Computed properties of ZrTaNi2Au2Al2 (P3m1)

ZrTaNi2Au2Al2 was derived from ZrNiAuAl (P-3m1) by making a 1 + 1 superlattice of Zr and Hf (0001) planes, then replacing Hf by Ta.

We optimised the atoms and lattice with plane-wave r2SCAN in VASP, keeping the symmetry. We then ran the hybrid HSE06 (VASP) on the result. For comparison we relaxed it with the machine-learned potential PET-OMat-S and MS-PBEl (VASP).

Computing times, on virtual CPUs of a shared Intel Xeon server
Method | k-points | One run
r2SCAN (VASP) | 11×11×5 | 2.9 min on 6 CPUs
MS-PBEl (VASP) | 11×11×5 | 2.2 min on 12 CPUs
SCAN (VASP) | 11×11×5 | 3.4 min on 12 CPUs
HSE06 (VASP) | 10×10×4 | 26 min on 16 CPUs
PET-OMat-S | n/a | under 1 s on 1 CPU
One run is the wall time to compute the 8-atom cell from scratch, at fixed geometry with those k-points, plus any analysis of its bands, orbitals and charges, which differs between methods. HSE06 (VASP) takes its exact exchange from every second k-point along each axis.

The properties listed below are for a state with no moment on Ni. Optical values are for the mean permittivity over polarisations, from direct transitions, broadened by 0.1 eV or more, and lack excitons, local fields and phonons. They have a k-mesh of their own (16×16×8), which can leave them a few per cent off. Free electrons have Gaussian fillings of 0.2 eV here, and an assumed damping of 0.1 eV. In tests on known metals, the reflectance of orange or red light was typically 5 points off, but up to 30 in coloured ones such as copper and gold. In tests on known crystals, the index and extinction at 193 nm were typically 0.1 off, and at times 0.6. HSE06 tends to make a metal's bands too wide and its moments too large, so a GGA is often nearer to measurement. MS-PBEl is a meta-GGA “made simple”, meant for molecules on metals. The density of states is a broadened average over interpolated bands, and can be 20% or more from the value at the Fermi level itself.

The crystal is trigonal (P3m1). Its primitive cell in POSCAR format:
ZrTaNi2Au2Al2
1.0
4.2399 0 0
-2.1199 3.6718 0
0 0 8.2052
Al Ni Ta Zr Au
2 2 1 1 2
Direct
0 0 0.0218
0 0 0.4725
0.3333 0.6667 0.9301
0.6667 0.3333 0.081
0.3333 0.6667 0.2258
0.6667 0.3333 0.7732
0.3333 0.6667 0.5982
0.6667 0.3333 0.3974

Property | Method and value
Formation energy (eV/atom) | r2SCAN gives −0.467, PET-OMat-S gives −0.454, MS-PBEl gives −0.526
Volume per atom (Å³) | r2SCAN gives 15.97, PET-OMat-S gives 16.26, MS-PBEl gives 15.87
Reflectance at 589 nm (%) | r2SCAN gives 47.9
Refractive index at 589 nm | r2SCAN gives 4.19
Extinction coefficient at 193 nm | r2SCAN gives 2.17
Bulk modulus (GPa) | PET-OMat-S gives 150
Density of states at E_F (states/eV per atom) | r2SCAN gives 0.40, HSE06 gives 0.24, MS-PBEl gives 0.43

It has no band gap in r2SCAN, and the states at the Fermi level are mainly Ni d and Ta d. It has none in HSE06 either.

At 0 K, PET-OMat-S finds no imaginary vibration in a supercell of 32 atoms.